Relaxed structures: Zr3PtS8

Biaxial strain was applied to Zr3PtS8 in the (11-20) plane. Positive strain is tensile. Indices refer to the conventional cell of the ordered crystal (R-3m). On the cubic axes of the simpler crystal in which Zr and Pt aren't told apart, (11-20) is of the type {110}. The atoms and the rest of the lattice relaxed, so that the only stress is the imposed one.

Zr3PtS8 (R-3m), -1% biaxial strain in the (11-20) plane, relaxed in PBE (VASP):
{"group": "C2/m", "cell": {"a": 12.133, "b": 7.449, "c": 7.089, "beta": 122.89}, "sites": [["Pt", "2a", 0, 0, 0], ["S", "4i", 0.2398, 0, 0.2425], ["S", "4i", 0.2493, 0.5, 0.2481], ["S", "8j", 0.0025, 0.2387, 0.2395], ["Zr", "2c", 0, 0, 0.5], ["Zr", "4e", 0.25, 0.25, 0]]}

Zr3PtS8 (R-3m), -2% biaxial strain in the (11-20) plane, relaxed in PBE (VASP):
{"group": "C2/m", "cell": {"a": 12.011, "b": 7.493, "c": 7.017, "beta": 122.89}, "sites": [["Pt", "2a", 0, 0, 0], ["S", "4i", 0.2421, 0, 0.2459], ["S", "4i", 0.2476, 0.5, 0.2471], ["S", "8j", 0.0043, 0.2389, 0.2414], ["Zr", "2c", 0, 0, 0.5], ["Zr", "4e", 0.25, 0.25, 0]]}

Zr3PtS8 (R-3m), -3% biaxial strain in the (11-20) plane, relaxed in PBE (VASP):
{"group": "C2/m", "cell": {"a": 11.888, "b": 7.542, "c": 6.946, "beta": 122.89}, "sites": [["Pt", "2a", 0, 0, 0], ["S", "4i", 0.2445, 0, 0.2491], ["S", "4i", 0.2458, 0.5, 0.2459], ["S", "8j", 0.0062, 0.2389, 0.2434], ["Zr", "2c", 0, 0, 0.5], ["Zr", "4e", 0.25, 0.25, 0]]}

Zr3PtS8 (R-3m), -3% biaxial strain in the (11-20) plane, other dimensions held, relaxed in PBE (VASP):
{"group": "C2/m", "cell": {"a": 11.888, "b": 7.409, "c": 6.946, "beta": 122.89}, "sites": [["Pt", "2a", 0, 0, 0], ["S", "4i", 0.2442, 0, 0.2514], ["S", "4i", 0.2461, 0.5, 0.2486], ["S", "8j", 0.0061, 0.2427, 0.2435], ["Zr", "2c", 0, 0, 0.5], ["Zr", "4e", 0.25, 0.25, 0]]}
